Relaxed structures: NbRhCo4

In NbRhCo4, one Co atom in 16 was replaced by Fe, Cu or Zn. All runs used one cell of 24 atoms, in which the atoms and the lattice relaxed.

Fe substituting for Co in NbRhCo4 (F-43m), 1 in 16, spin-polarized, relaxed in r2SCAN:
{"group": "R3m", "cell": {"a": 9.454, "c": 11.546}, "sites": [["Co", "9b", 0.0016, 0.5008, 0.6248], ["Co", "9b", "1/12", 0.1667, 0.7919], ["Co", "9b", 0.1665, 0.0833, 0.4573], ["Co", "18c", 0.0837, 0.4166, 0.7919], ["Fe", "3a", 0, 0, 0.6239], ["Nb", "3a", 0, 0, 0.001], ["Nb", "9b", 0.0019, 0.5009, 0.0003], ["Rh", "3a", 0, 0, 0.25], ["Rh", "9b", 0.1668, 0.3336, 0.5836]]}

Fe substituting for Co in NbRhCo4 (F-43m), 1 in 16, spin-polarized, relaxed in PBEsol:
{"group": "R3m", "cell": {"a": 9.353, "c": 11.389}, "sites": [["Co", "9b", 0.0014, 0.5007, 0.6245], ["Co", "9b", 0.0838, 0.1675, 0.7912], ["Co", "9b", 0.1659, 0.083, 0.4582], ["Co", "18c", 0.0841, 0.4166, 0.7921], ["Fe", "3a", 0, 0, 0.624], ["Nb", "3a", 0, 0, 0.0003], ["Nb", "9b", 0.0028, 0.5014, 0.0006], ["Rh", "3a", 0, 0, 0.2498], ["Rh", "9b", 0.1669, 0.3337, 0.5833]]}

Cu substituting for Co in NbRhCo4 (F-43m), 1 in 16, spin-polarized, relaxed in r2SCAN:
{"group": "R3m", "cell": {"a": 9.397, "c": 11.663}, "sites": [["Co", "9b", 0.0013, 0.5006, 0.3764], ["Co", "9b", 0.0838, 0.1677, 0.5427], ["Co", "9b", 0.1662, 0.0831, 0.2065], ["Co", "18c", 0.0828, 0.4161, 0.5421], ["Cu", "3a", 0, 0, 0.3762], ["Nb", "3a", 0, 0, 0.9997], ["Nb", "9b", 0.0027, 0.5013, 0.9991], ["Rh", "3a", 0, 0, 0.7504], ["Rh", "9b", 0.0012, 0.5006, 0.7489]]}

Cu substituting for Co in NbRhCo4 (F-43m), 1 in 16, spin-polarized, relaxed in PBEsol:
{"group": "R3m", "cell": {"a": 9.317, "c": 11.473}, "sites": [["Co", "9b", 0.0009, 0.5005, 0.3759], ["Co", "9b", 0.0831, 0.1662, 0.5439], ["Co", "9b", 0.1667, 0.0834, 0.2064], ["Co", "18c", 0.0005, 0.2509, 0.875], ["Cu", "3a", 0, 0, 0.3759], ["Nb", "3a", 0, 0, 0.9994], ["Nb", "9b", 0.1671, 0.3341, 0.3329], ["Rh", "3a", 0, 0, 0.7509], ["Rh", "9b", 0.0012, 0.5006, 0.7489]]}

Cu substituting for Co in NbRhCo4 (F-43m), 1 in 16, spin-polarized, relaxed in HSE06 (doubtful: the cells may be in different spin or electronic states, so their differences needn't come from the stated change):
{"group": "R3m", "cell": {"a": 9.49, "c": 11.858}, "sites": [["Co", "9b", 0.0045, 0.5023, 0.3738], ["Co", "9b", 0.084, 0.168, 0.5439], ["Co", "9b", 0.1624, 0.0812, 0.2014], ["Co", "18c", 0.0838, 0.4143, 0.545], ["Cu", "3a", 0, 0, 0.3762], ["Nb", "3a", 0, 0, 0.9963], ["Nb", "9b", 0.0098, 0.5049, 0.0019], ["Rh", "3a", 0, 0, 0.7485], ["Rh", "9b", 0.1686, 0.3373, 0.0821]]}

Zn substituting for Co in NbRhCo4 (F-43m), 1 in 16, spin-polarized, relaxed in r2SCAN:
{"group": "R3m", "cell": {"a": 9.417, "c": 11.673}, "sites": [["Co", "9b", 0.0001, 0.5, 0.3765], ["Co", "9b", 0.0842, 0.1683, 0.5442], ["Co", "9b", 0.1666, 0.0833, 0.2059], ["Co", "18c", 0.0002, 0.2506, 0.8753], ["Nb", "3a", 0, 0, 0.9991], ["Nb", "9b", 0.1678, 0.3357, 0.3321], ["Rh", "3a", 0, 0, 0.7505], ["Rh", "9b", 0.0001, 0.5, 0.7486], ["Zn", "3a", 0, 0, 0.3767]]}

Zn substituting for Co in NbRhCo4 (F-43m), 1 in 16, spin-polarized, relaxed in PBEsol:
{"group": "R3m", "cell": {"a": 9.336, "c": 11.471}, "sites": [["Co", "9b", 0.0835, 0.1669, 0.5455], ["Co", "9b", 0.1671, 0.3341, 0.7092], ["Co", "9b", 0.1671, 0.0836, 0.206], ["Co", "18c", 0.0006, 0.2507, 0.8746], ["Nb", "3a", 0, 0, 0.9988], ["Nb", "9b", 0.1692, 0.3384, 0.3322], ["Rh", "3a", 0, 0, 0.7509], ["Rh", "9b", 0.0005, 0.5003, 0.749], ["Zn", "3a", 0, 0, 0.3767]]}

Zn substituting for Co in NbRhCo4 (F-43m), 1 in 16, spin-polarized, relaxed in HSE06 (doubtful: the cells may be in different spin or electronic states, so their differences needn't come from the stated change):
{"group": "R3m", "cell": {"a": 9.506, "c": 11.877}, "sites": [["Co", "9b", 0.004, 0.502, 0.3732], ["Co", "9b", 0.0848, 0.1695, 0.5448], ["Co", "9b", 0.1627, 0.0814, 0.2012], ["Co", "18c", 0.0847, 0.415, 0.5452], ["Nb", "3a", 0, 0, 0.9975], ["Nb", "9b", 0.0005, 0.5003, 0.001], ["Rh", "3a", 0, 0, 0.7482], ["Rh", "9b", 0.1697, 0.3394, 0.0817], ["Zn", "3a", 0, 0, 0.378]]}
